Relaxed structures: Ag2HgSnS4

In Ag2HgSnS4, a fraction x of the S atoms was replaced by Se. Every composition used one cell of 8 atoms with 4 of these sites, and the atoms and the lattice relaxed.

Ag2HgSnS4 (I-42m), relaxed in BEEF-vdW (VASP):
{"group": "I-42m", "cell": {"a": 5.879, "c": 12.136}, "sites": [["Ag", "4d", 0, 0.5, 0.25], ["Hg", "2a", 0, 0, 0], ["S", "8i", 0.2359, 0.2359, 0.6218], ["Sn", "2b", 0, 0, 0.5]]}

Ag2HgSnS4 (I-42m), relaxed in r2SCAN+D3(BJ) (our DFT code):
{"group": "I-42m", "cell": {"a": 5.72, "c": 11.88}, "sites": [["Ag", "4d", 0, 0.5, 0.25], ["Hg", "2a", 0, 0, 0], ["S", "8i", 0.2384, 0.2384, 0.6227], ["Sn", "2b", 0, 0, 0.5]]}

Ag2HgSnS4 (I-42m), relaxed in B1WC (VASP):
{"group": "I-42m", "cell": {"a": 5.696, "c": 11.763}, "sites": [["Ag", "4d", 0, 0.5, 0.25], ["Hg", "2a", 0, 0, 0], ["S", "8i", 0.2388, 0.2388, 0.623], ["Sn", "2b", 0, 0, 0.5]]}

Ag2HgSnSeS3 (Cm), relaxed in BEEF-vdW (VASP):
{"group": "Cm", "cell": {"a": 8.477, "b": 8.365, "c": 7.419, "beta": 124.43}, "sites": [["Ag", "4b", 0.4898, 0.2319, 0.4902], ["Hg", "2a", 0.0054, 0, 0.0022], ["S", "2a", 0.1245, 0.5, 0.7694], ["S", "4b", 0.122, 0.2642, 0.2484], ["Se", "2a", 0.1377, 0, 0.7438], ["Sn", "2a", 0.0087, 0.5, 0.0073]]}

Ag2HgSnSe2S2 (C2), relaxed in BEEF-vdW (VASP):
{"group": "C2", "cell": {"a": 13.698, "b": 6.014, "c": 6.046, "beta": 115.7}, "sites": [["Ag", "4c", 0.2494, 0.4876, 0.2851], ["Hg", "2a", 0, 0.0133, 0], ["S", "4c", 0.1172, 0.7371, 0.374], ["Se", "4c", 0.1306, 0.263, 0.8614], ["Sn", "2b", 0, 0.5112, 0.5]]}

Ag2HgSnSe2S2 (C2), relaxed in B1WC (VASP):
{"group": "C2", "cell": {"a": 13.295, "b": 5.811, "c": 5.836, "beta": 115.64}, "sites": [["Ag", "4c", 0.2499, 0.9934, 0.7165], ["Hg", "2a", 0, 0.004, 0], ["S", "4c", 0.1188, 0.74, 0.3753], ["Se", "4c", 0.1305, 0.2605, 0.8672], ["Sn", "2b", 0, 0.5084, 0.5]]}

Ag2HgSnSe3S (Cm), relaxed in BEEF-vdW (VASP):
{"group": "Cm", "cell": {"a": 8.592, "b": 8.695, "c": 7.549, "beta": 124.41}, "sites": [["Ag", "4b", 0.004, 0.2679, 0.4897], ["Hg", "2a", 0.4897, 0.5, 0.003], ["S", "2a", 0.377, 0, 0.2369], ["Se", "2a", 0.365, 0.5, 0.2666], ["Se", "4b", 0.3821, 0.2388, 0.7537], ["Sn", "2a", 0.4961, 0, 0.0068]]}

Ag2HgSnSe3S (Cm), relaxed in HSE06 (our DFT code):
{"group": "Cm", "cell": {"a": 8.376, "b": 8.47, "c": 7.454, "beta": 123.93}, "sites": [["Ag", "4b", 0.4986, 0.2352, 0.4907], ["Hg", "2a", 0.0009, 0, 0.0049], ["S", "2a", 0.3782, 0, 0.2363], ["Se", "2a", 0.365, 0.5, 0.2568], ["Se", "4b", 0.3805, 0.2403, 0.7577], ["Sn", "2a", 0.4978, 0, 0.0053]]}

Ag2HgSnSe4 (I-42m), relaxed in BEEF-vdW (VASP):
{"group": "I-42m", "cell": {"a": 6.19, "c": 12.59}, "sites": [["Ag", "4d", 0, 0.5, 0.25], ["Hg", "2a", 0, 0, 0], ["Se", "8i", 0.2386, 0.2386, 0.6249], ["Sn", "2b", 0, 0, 0.5]]}

Ag2HgSnSe4 (I-42m), relaxed in r2SCAN+D3(BJ) (our DFT code):
{"group": "I-42m", "cell": {"a": 5.999, "c": 12.311}, "sites": [["Ag", "4d", 0, 0.5, 0.25], ["Hg", "2a", 0, 0, 0], ["Se", "8i", 0.2408, 0.2408, 0.6251], ["Sn", "2b", 0, 0, 0.5]]}
